Relaxed structures: Nb8As3P5

In Nb8As3P5, one P atom in 10 (site 4 of 4) was replaced by O or Si. All runs used one cell of 32 atoms, in which the atoms and the lattice relaxed.

Nb8As3P5 (Amm2), relaxed in r2SCAN+D3(BJ)-ATM:
{"group": "Amm2", "cell": {"a": 3.369, "b": 6.757, "c": 23.076}, "sites": [["As", "2a", 0, 0, 0.3355], ["As", "4d", 0, 0.2483, 0.7076], ["Nb", "2a", 0, 0, 0.1212], ["Nb", "2a", 0, 0, 0.621], ["Nb", "2b", 0.5, 0, 0.2501], ["Nb", "2b", 0.5, 0, 0.753], ["Nb", "4d", 0, 0.2492, 0.4996], ["Nb", "4e", 0.5, 0.2425, 0.8779], ["P", "2a", 0, 0, 0.8358], ["P", "2b", 0.5, 0, 0.4587], ["P", "2b", 0.5, 0, 0.9604], ["P", "4e", 0.5, 0.25, 0.0818]]}

O substituting for P (site 4 of 4) in Nb8As3P5 (Amm2), 1 in 10, relaxed in r2SCAN:
32
Lattice="6.6878 0 0 0 -6.757 0 -3.3439 3.3785 -11.546" pbc="T T T"
Nb 0 -1.678 -11.503
Nb 3.344 -1.681 -11.525
Nb 0 1.678 -11.503
Nb 3.344 1.681 -11.525
P -1.682 -3.379 -10.619
P 1.682 -3.379 -10.619
P -1.67 0 -10.542
P 1.67 0 -10.542
Nb -1.72 -1.782 -8.688
Nb 1.72 -1.782 -8.688
Nb -1.72 1.782 -8.688
Nb 1.72 1.782 -8.688
P 0 -3.379 -7.771
O 3.344 -3.379 -7.779
As 0 0 -7.788
As 3.344 0 -7.725
Nb -1.7 -3.379 -5.924
Nb 1.7 -3.379 -5.924
Nb -1.659 0 -5.791
Nb 1.659 0 -5.791
As 3.344 -5.053 -4.816
As 0 -5.026 -4.819
As 0 -1.731 -4.819
As 3.344 -1.704 -4.816
Nb 0 -3.379 -2.803
Nb 3.344 -3.379 -2.806
Nb 0 0 -2.819
Nb 3.344 0 -2.812
P 1.675 -5.069 -1.882
P 5.013 -5.069 -1.882
P 1.675 -1.688 -1.882
P 5.013 -1.688 -1.882

O substituting for P (site 4 of 4) in Nb8As3P5 (Amm2), 1 in 10, relaxed in PBEsol:
32
Lattice="6.6419 0 0 0 -6.7225 0 -3.321 3.3613 -11.3921" pbc="T T T"
Nb 3.321 -1.672 -11.371
Nb 3.321 1.672 -11.371
Nb 0 -1.667 -11.348
Nb 0 1.667 -11.348
P -1.668 -3.361 -10.486
P 1.668 -3.361 -10.486
P -1.66 0 -10.401
P 1.66 0 -10.401
Nb -1.714 -1.778 -8.565
Nb 1.714 -1.778 -8.565
Nb -1.714 1.778 -8.565
Nb 1.714 1.778 -8.565
P 0 -3.361 -7.669
O 3.321 -3.361 -7.665
As 0 0 -7.695
As 3.321 0 -7.625
Nb -1.704 -3.361 -5.848
Nb 1.704 -3.361 -5.848
Nb -1.644 0 -5.711
Nb 1.644 0 -5.711
As 0 -4.996 -4.762
As 0 -1.727 -4.762
As 3.321 -5.032 -4.746
As 3.321 -1.69 -4.746
Nb 0 -3.361 -2.765
Nb 3.321 -3.361 -2.762
Nb 0 0 -2.78
Nb 3.321 0 -2.767
P 1.662 -5.042 -1.861
P 4.98 -5.042 -1.861
P 1.662 -1.68 -1.861
P 4.98 -1.68 -1.861

O substituting for P (site 4 of 4) in Nb8As3P5 (Amm2), 1 in 10, relaxed in r2SCAN+D3(BJ)-ATM:
32
Lattice="6.6671 0 0 0 -6.7388 0 -3.3336 3.3694 -11.4927" pbc="T T T"
Nb 3.334 -1.676 -11.472
Nb 3.334 1.676 -11.472
Nb 0 -1.673 -11.45
Nb 0 1.673 -11.45
P -1.677 -3.369 -10.571
P 1.677 -3.369 -10.571
P -1.665 0 -10.494
P 1.665 0 -10.494
Nb -1.716 -1.776 -8.646
Nb 1.716 -1.776 -8.646
Nb -1.716 1.776 -8.646
Nb 1.716 1.776 -8.646
As 0 0 -7.754
P 0 -3.369 -7.737
O 3.334 -3.369 -7.74
As 3.334 0 -7.689
Nb -1.697 -3.369 -5.897
Nb 1.697 -3.369 -5.897
Nb -1.653 0 -5.762
Nb 1.653 0 -5.762
As 0 -5.011 -4.797
As 3.334 -5.04 -4.793
As 0 -1.728 -4.797
As 3.334 -1.699 -4.793
Nb 0 -3.369 -2.79
Nb 3.334 -3.369 -2.792
Nb 0 0 -2.806
Nb 3.334 0 -2.799
P 1.669 -5.055 -1.875
P 4.998 -5.055 -1.875
P 1.669 -1.684 -1.875
P 4.998 -1.684 -1.875

Si substituting for P (site 4 of 4) in Nb8As3P5 (Amm2), 1 in 10, relaxed in r2SCAN:
32
Lattice="6.8033 0 0 0 -6.7584 0 -3.4017 3.3792 -11.5808" pbc="T T T"
Nb 0 -1.692 -11.575
Nb 3.402 -1.687 -11.572
Nb 0 1.692 -11.575
Nb 3.402 1.687 -11.572
P -1.704 -3.379 -10.643
P 1.704 -3.379 -10.643
P -1.702 0 -10.636
P 1.702 0 -10.636
Nb -1.68 -1.723 -8.75
Nb 1.68 -1.723 -8.75
Nb -1.68 1.723 -8.75
Nb 1.68 1.723 -8.75
P 0 -3.379 -7.773
Si 3.402 -3.379 -7.77
As 0 0 -7.755
As 3.402 0 -7.778
Nb -1.679 -3.379 -5.849
Nb 1.679 -3.379 -5.849
Nb 1.709 0 -5.802
Nb 5.094 0 -5.802
As 0 -5.068 -4.806
As 3.402 -5.052 -4.825
As 0 -1.691 -4.806
As 3.402 -1.707 -4.825
Nb 0 -3.379 -2.801
Nb 3.402 -3.379 -2.81
Nb 0 0 -2.809
Nb 3.402 0 -2.814
P 1.703 -5.068 -1.895
P 5.1 -5.068 -1.895
P 1.703 -1.69 -1.895
P 5.1 -1.69 -1.895

Si substituting for P (site 4 of 4) in Nb8As3P5 (Amm2), 1 in 10, relaxed in PBEsol:
32
Lattice="6.7481 0 0 0 -6.7268 0 -3.3741 3.3634 -11.44" pbc="T T T"
Nb 0 -1.683 -11.431
Nb 3.374 -1.678 -11.428
Nb 0 1.683 -11.431
Nb 3.374 1.678 -11.428
P -1.691 -3.363 -10.52
P 1.691 -3.363 -10.52
P -1.689 0 -10.51
P 1.689 0 -10.51
Nb -1.664 -1.714 -8.644
Nb 1.664 -1.714 -8.644
Nb -1.664 1.714 -8.644
Nb 1.664 1.714 -8.644
P 0 -3.363 -7.682
Si 3.374 -3.363 -7.679
As 0 0 -7.666
As 3.374 0 -7.692
Nb -1.661 -3.363 -5.771
Nb 1.661 -3.363 -5.771
Nb 1.696 0 -5.728
Nb 5.052 0 -5.728
As 3.374 -5.026 -4.768
As 3.374 -1.701 -4.768
As 0 -5.046 -4.746
As 0 -1.681 -4.746
Nb 0 -3.363 -2.761
Nb 3.374 -3.363 -2.772
Nb 0 0 -2.769
Nb 3.374 0 -2.777
P 1.69 -5.045 -1.874
P 5.058 -5.045 -1.874
P 1.69 -1.682 -1.874
P 5.058 -1.682 -1.874

Si substituting for P (site 4 of 4) in Nb8As3P5 (Amm2), 1 in 10, relaxed in r2SCAN+D3(BJ)-ATM:
32
Lattice="6.7853 0 0 0 -6.7378 0 -3.3926 3.3689 -11.5304" pbc="T T T"
Nb 0 -1.686 -11.524
Nb 3.393 -1.682 -11.52
Nb 0 1.686 -11.524
Nb 3.393 1.682 -11.52
P -1.7 -3.369 -10.597
P 1.7 -3.369 -10.597
P -1.698 0 -10.59
P 1.698 0 -10.59
Nb -1.676 -1.718 -8.712
Nb 1.676 -1.718 -8.712
Nb -1.676 1.718 -8.712
Nb 1.676 1.718 -8.712
P 0 -3.369 -7.74
Si 3.393 -3.369 -7.737
As 0 0 -7.722
As 3.393 0 -7.745
Nb -1.675 -3.369 -5.823
Nb 1.675 -3.369 -5.823
Nb 1.705 0 -5.776
Nb 5.081 0 -5.776
As 0 -5.052 -4.786
As 3.393 -5.036 -4.805
As 0 -1.686 -4.786
As 3.393 -1.702 -4.805
Nb 0 -3.369 -2.789
Nb 3.393 -3.369 -2.798
Nb 0 0 -2.797
Nb 3.393 0 -2.802
P 1.699 -5.053 -1.887
P 5.087 -5.053 -1.887
P 1.699 -1.685 -1.887
P 5.087 -1.685 -1.887
